Relaxed structures: Ti3Pd4

One point defect at a time was put into Ti3Pd4: Pd vacancy (8-fold site); Pd vacancy (14-fold site). The perfect cell has 28 atoms. Its lattice was held, and the atoms relaxed.

Ti3Pd4 (R-3), relaxed in r2SCAN:
{"group": "R-3", "cell": {"a": 11.821, "c": 5.392}, "sites": [["Pd", "3a", 0, 0, 0], ["Pd", "3b", 0, 0, 0.5], ["Pd", "18f", 0.0527, 0.7896, 0.6982], ["Ti", "18f", 0.0451, 0.8234, 0.2119]]}

Ti3Pd4 (R-3), relaxed in PBEsol:
{"group": "R-3", "cell": {"a": 11.736, "c": 5.354}, "sites": [["Pd", "3a", 0, 0, 0], ["Pd", "3b", 0, 0, 0.5], ["Pd", "18f", 0.0526, 0.7903, 0.6976], ["Ti", "18f", 0.046, 0.8236, 0.2107]]}

Ti3Pd4 (R-3), relaxed in r2SCAN+SOC:
{"group": "R-3", "cell": {"a": 11.82, "c": 5.391}, "sites": [["Pd", "3a", 0, 0, 0], ["Pd", "3b", 0, 0, 0.5], ["Pd", "18f", 0.0527, 0.7896, 0.6984], ["Ti", "18f", 0.0451, 0.8234, 0.2121]]}

A neutral Pd vacancy (8-fold site) in Ti3Pd4 (R-3), 28-atom cell, relaxed in r2SCAN:
{"group": "R-3", "cell": {"a": 11.821, "c": 10.784}, "sites": [["Pd", "3b", 0, 0, 0.5], ["Pd", "6c", 0, 0, 0.2402], ["Pd", "18f", 0.0476, 0.2618, 0.1476], ["Pd", "18f", 0.0528, 0.2621, 0.6476], ["Ti", "18f", 0.0419, 0.2143, 0.8927], ["Ti", "18f", 0.0458, 0.2225, 0.3915]]}

A neutral Pd vacancy (8-fold site) in Ti3Pd4 (R-3), 28-atom cell, relaxed in PBEsol:
{"group": "R-3", "cell": {"a": 11.736, "c": 10.709}, "sites": [["Pd", "3b", 0, 0, 0.5], ["Pd", "6c", 0, 0, 0.2412], ["Pd", "18f", 0.046, 0.2621, 0.1496], ["Pd", "18f", 0.0559, 0.2625, 0.6491], ["Ti", "18f", 0.041, 0.2125, 0.8944], ["Ti", "18f", 0.0482, 0.2243, 0.3929]]}

A neutral Pd vacancy (8-fold site) in Ti3Pd4 (R-3), 28-atom cell, relaxed in r2SCAN+SOC:
{"group": "R-3", "cell": {"a": 11.82, "c": 10.782}, "sites": [["Pd", "3b", 0, 0, 0.5], ["Pd", "6c", 0, 0, 0.2402], ["Pd", "18f", 0.0476, 0.2618, 0.1476], ["Pd", "18f", 0.0528, 0.2621, 0.6476], ["Ti", "18f", 0.0419, 0.2143, 0.8927], ["Ti", "18f", 0.0457, 0.2225, 0.3916]]}

A neutral Pd vacancy (14-fold site) in Ti3Pd4 (R-3), 28-atom cell, relaxed in r2SCAN:
{"group": "R-3", "cell": {"a": 11.821, "c": 10.784}, "sites": [["Pd", "3a", 0, 0, 0], ["Pd", "6c", 0, 0, 0.3599], ["Pd", "18f", 0.0538, 0.2714, 0.4091], ["Pd", "18f", 0.0573, 0.26, 0.9171], ["Ti", "18f", 0.0362, 0.193, 0.1677], ["Ti", "18f", 0.0496, 0.2336, 0.6395]]}

A neutral Pd vacancy (14-fold site) in Ti3Pd4 (R-3), 28-atom cell, relaxed in PBEsol:
{"group": "R-3", "cell": {"a": 11.736, "c": 10.709}, "sites": [["Pd", "3a", 0, 0, 0], ["Pd", "6c", 0, 0, 0.366], ["Pd", "18f", 0.0538, 0.2713, 0.4095], ["Pd", "18f", 0.0576, 0.2586, 0.9196], ["Ti", "18f", 0.0356, 0.1885, 0.1708], ["Ti", "18f", 0.0501, 0.234, 0.6387]]}

A neutral Pd vacancy (14-fold site) in Ti3Pd4 (R-3), 28-atom cell, relaxed in r2SCAN+SOC:
{"group": "R-3", "cell": {"a": 11.82, "c": 10.782}, "sites": [["Pd", "3a", 0, 0, 0], ["Pd", "6c", 0, 0, 0.361], ["Pd", "18f", 0.0539, 0.2722, 0.4085], ["Pd", "18f", 0.0576, 0.2594, 0.9181], ["Ti", "18f", 0.0358, 0.1911, 0.1688], ["Ti", "18f", 0.0499, 0.2338, 0.6379]]}
